Relaxed structures: TiNb3C2N2

Films of TiNb3C2N2 with (11-20) faces were cut to different thicknesses. Each has the bulk's composition, and bare surfaces. Indices refer to the conventional cell of the ordered crystal (P-6m2). The in-plane lattice was held at the bulk's, and all atoms relaxed.

The (11-20) surface of TiNb3C2N2 (P-6m2), 4.6 Å film, relaxed in PBE:
24
Lattice="10.7304 0 0 0 5.2631 0 0 0 16.0387" pbc="T T F"
C 1.339 2.677 6.479
C 9.391 2.677 6.479
Nb 2.667 1.167 6.624
Nb 8.063 1.167 6.624
N 4.062 2.567 6.648
N 6.668 2.567 6.648
Nb 0 4.252 6.553
Ti 5.365 3.989 6.723
C 1.337 0.036 8.019
C 9.394 0.036 8.019
Ti 5.365 1.589 8.019
Nb 0 1.731 8.019
Nb 2.619 3.627 8.019
Nb 8.112 3.627 8.019
N 4.086 5.193 8.019
N 6.645 5.193 8.019
Ti 5.365 3.989 9.316
Nb 2.667 1.167 9.415
Nb 8.063 1.167 9.415
N 4.062 2.567 9.39
N 6.668 2.567 9.39
Nb 0 4.252 9.486
C 1.339 2.677 9.559
C 9.391 2.677 9.559

The (11-20) surface of TiNb3C2N2 (P-6m2), 6.1 Å film, relaxed in PBE:
32
Lattice="10.7304 0 0 0 5.2631 0 0 0 17.558" pbc="T T F"
C 1.362 2.655 6.523
C 9.368 2.655 6.523
Nb 2.694 1.153 6.617
Nb 8.037 1.153 6.617
Nb 0 4.181 6.562
N 4.068 2.612 6.697
N 6.662 2.612 6.697
Ti 5.365 4.05 6.759
C 1.368 0.022 7.942
C 9.363 0.022 7.942
N 4.073 5.236 7.936
N 6.658 5.236 7.936
Ti 5.365 1.635 8.015
Nb 0 1.711 7.989
Nb 2.671 3.586 8.012
Nb 8.059 3.586 8.012
Nb 2.671 0.955 9.546
Nb 8.059 0.955 9.546
Ti 5.365 4.266 9.543
N 4.073 2.605 9.622
N 6.658 2.605 9.622
C 1.368 2.654 9.616
C 9.363 2.654 9.616
Nb 0 4.342 9.569
Ti 5.365 1.419 10.799
Nb 2.694 3.784 10.941
Nb 8.037 3.784 10.941
N 4.068 5.244 10.861
N 6.662 5.244 10.861
C 1.362 0.023 11.035
C 9.368 0.023 11.035
Nb 0 1.549 10.996

The (11-20) surface of TiNb3C2N2 (P-6m2), 7.6 Å film, relaxed in PBE:
40
Lattice="10.7304 0 0 0 5.2631 0 0 0 19.0774" pbc="T T F"
C 1.367 2.665 6.469
C 9.364 2.665 6.469
Nb 0 4.204 6.511
Nb 2.689 1.144 6.594
Nb 8.041 1.144 6.594
N 4.069 2.594 6.706
N 6.662 2.594 6.706
Ti 5.365 4.056 6.796
C 1.358 0.03 7.944
C 9.372 0.03 7.944
Nb 0 1.755 7.959
Nb 2.648 3.56 8.014
Nb 8.083 3.56 8.014
N 4.067 5.229 8.005
N 6.663 5.229 8.005
Ti 5.365 1.675 8.053
Nb 2.702 0.914 9.539
Nb 8.028 0.914 9.539
N 4.074 2.593 9.539
N 6.657 2.593 9.539
C 1.365 2.659 9.539
C 9.366 2.659 9.539
Ti 5.365 4.26 9.539
Nb 0 4.402 9.539
Ti 5.365 1.675 11.024
C 1.358 0.03 11.134
C 9.372 0.03 11.134
Nb 0 1.755 11.118
Nb 2.648 3.56 11.063
Nb 8.083 3.56 11.063
N 4.067 5.229 11.073
N 6.663 5.229 11.073
Ti 5.365 4.056 12.282
N 4.069 2.594 12.371
N 6.662 2.594 12.371
Nb 2.689 1.144 12.484
Nb 8.041 1.144 12.484
C 1.367 2.665 12.608
C 9.364 2.665 12.608
Nb 0 4.204 12.566
